Relaxed structures: Rb3As

In Rb3As, one As atom in 6 was replaced by Si, S or Ge. All runs used one cell of 24 atoms, in which the atoms and the lattice relaxed.

Rb3As (P63/mmc), relaxed in r2SCAN:
{"group": "P6_3/mmc", "cell": {"a": 6.083, "c": 10.737}, "sites": [["As", "2c", "1/3", "2/3", 0.25], ["Rb", "2b", 0, 0, 0.25], ["Rb", "4f", "1/3", "2/3", 0.581]]}

Si substituting for As in Rb3As (P63/mmc), 1 in 6, relaxed in r2SCAN:
{"group": "P-62m", "cell": {"a": 10.589, "c": 10.83}, "sites": [["As", "2c", "1/3", "2/3", 0], ["As", "3g", 0, 0.3355, 0.5], ["Rb", "2e", 0, 0, 0.3352], ["Rb", "3f", 0, 0.6625, 0], ["Rb", "3g", 0, 0.6678, 0.5], ["Rb", "4h", "1/3", "2/3", 0.3314], ["Rb", "6i", 0, 0.3364, 0.1715], ["Si", "1a", 0, 0, 0]]}

Si substituting for As in Rb3As (P63/mmc), 1 in 6, relaxed in PBE:
{"group": "P-62m", "cell": {"a": 10.743, "c": 10.972}, "sites": [["As", "2c", "1/3", "2/3", 0], ["As", "3g", 0, 0.335, 0.5], ["Rb", "2e", 0, 0, 0.3319], ["Rb", "3f", 0, 0.6627, 0], ["Rb", "3g", 0, 0.6672, 0.5], ["Rb", "4h", "1/3", "2/3", 0.3284], ["Rb", "6i", 0, 0.3349, 0.1741], ["Si", "1a", 0, 0, 0]]}

S substituting for As in Rb3As (P63/mmc), 1 in 6, relaxed in r2SCAN:
{"group": "P-62m", "cell": {"a": 10.511, "c": 10.753}, "sites": [["As", "2c", "1/3", "2/3", 0], ["As", "3g", 0, 0.3311, 0.5], ["Rb", "2e", 0, 0, 0.3249], ["Rb", "3f", 0, 0.6796, 0], ["Rb", "3g", 0, 0.6667, 0.5], ["Rb", "4h", "1/3", "2/3", 0.3327], ["Rb", "6i", 0, 0.346, 0.1728], ["S", "1a", 0, 0, 0]]}

S substituting for As in Rb3As (P63/mmc), 1 in 6, relaxed in PBE:
{"group": "P-62m", "cell": {"a": 10.682, "c": 10.886}, "sites": [["As", "2c", "1/3", "2/3", 0], ["As", "3g", 0, 0.3325, 0.5], ["Rb", "2e", 0, 0, 0.3201], ["Rb", "3f", 0, 0.6817, 0], ["Rb", "3g", 0, 0.6686, 0.5], ["Rb", "4h", "1/3", "2/3", 0.3308], ["Rb", "6i", 0, 0.3494, 0.1756], ["S", "1a", 0, 0, 0]]}

Ge substituting for As in Rb3As (P63/mmc), 1 in 6, relaxed in r2SCAN:
{"group": "P-62m", "cell": {"a": 10.597, "c": 10.84}, "sites": [["As", "2c", "1/3", "2/3", 0], ["As", "3g", 0, 0.3357, 0.5], ["Ge", "1a", 0, 0, 0], ["Rb", "2e", 0, 0, 0.3355], ["Rb", "3f", 0, 0.6623, 0], ["Rb", "3g", 0, 0.6679, 0.5], ["Rb", "4h", "1/3", "2/3", 0.3314], ["Rb", "6i", 0, 0.3373, 0.1719]]}

Ge substituting for As in Rb3As (P63/mmc), 1 in 6, relaxed in PBE:
{"group": "P-62m", "cell": {"a": 10.761, "c": 10.991}, "sites": [["As", "2c", "1/3", "2/3", 0], ["As", "3g", 0, 0.3351, 0.5], ["Ge", "1a", 0, 0, 0], ["Rb", "2e", 0, 0, 0.3328], ["Rb", "3f", 0, 0.6615, 0], ["Rb", "3g", 0, 0.6672, 0.5], ["Rb", "4h", "1/3", "2/3", 0.3284], ["Rb", "6i", 0, 0.3357, 0.1748]]}
